Li2AuH5 (I4mm)

This crystal was modelled from Cs2AuH5 (I4mm) by replacing Cs by Li.

The geometry is from HSE06 (VASP, 520 eV cutoff) under symmetry constraints. Values from r2SCAN (VASP), the machine-learned potential PET-OMat-S and MS2 (GPAW) follow a separate relaxation.

Computing times, on virtual CPUs of a shared Intel Xeon server
Method | k-points | One run
HSE06 (VASP) | 5×5×5 | not given
r2SCAN (VASP) | 7×7×7 | not given
MS2 (GPAW) | 7×7×7 | 1.7 min on 2 CPUs
TASK (GPAW) | 7×7×7 | 41 s on 2 CPUs
CAM-B3LYP (VASP) | 4×4×4 | not given
PET-OMat-S | n/a | under 1 s on 1 CPU
One run is the wall time to compute the 8-atom cell from scratch, at fixed geometry with those k-points, plus any analysis of its bands, orbitals and charges, which differs between methods. Semilocal runs correct the energies, forces and stresses of HSE06 (VASP) for a coarse k-mesh, and a single run's time leaves them out.

A machine-learned potential finds that this structure, once disturbed, distorts and gains at least 9 meV per atom.

The crystal is tetragonal, I4mm (No. 107), with a = 4.636 Å, c = 7.128 Å. Its sites are H 2a (0, 0, 0.992), 8c (0.247, 0.247, 0.272); Li 4b (0, 1/2, 0.481); Au 2a (0, 0, 0.248). Li has 6 H at 2.22 to 2.32 Å.

Property | HSE06 | r2SCAN | PET-OMat-S | MS2
Band gap (eV) | 0.90 | 0.39 | n/a | 0.36
Formation energy (eV/atom) | −0.103 | −0.145 | −0.129 | −0.082
Volume per atom (Å³) | 9.57 | 9.50 | 9.78 | 9.55
Harmonic-mean electron mass (m_e) | n/a | 0.383 | n/a | n/a
Harmonic-mean hole mass (m_e) | n/a | 0.43 | n/a | n/a
Highest TO phonon at Γ (cm⁻¹) | n/a | n/a | 2018 | n/a

In HSE06 the valence edge is mainly H s, Au d and Au p. CAM-B3LYP typically makes a semiconductor's gap 2.5 eV too wide. The hybrid CAM-B3LYP in the program VASP disagrees on the band gap, giving 3.55 eV. PBEsol+D3 in the program GPAW disagrees on the band gap, giving 0.00 eV.

At 0 K, PBEsol in the program Quantum ESPRESSO finds it unstable against strain.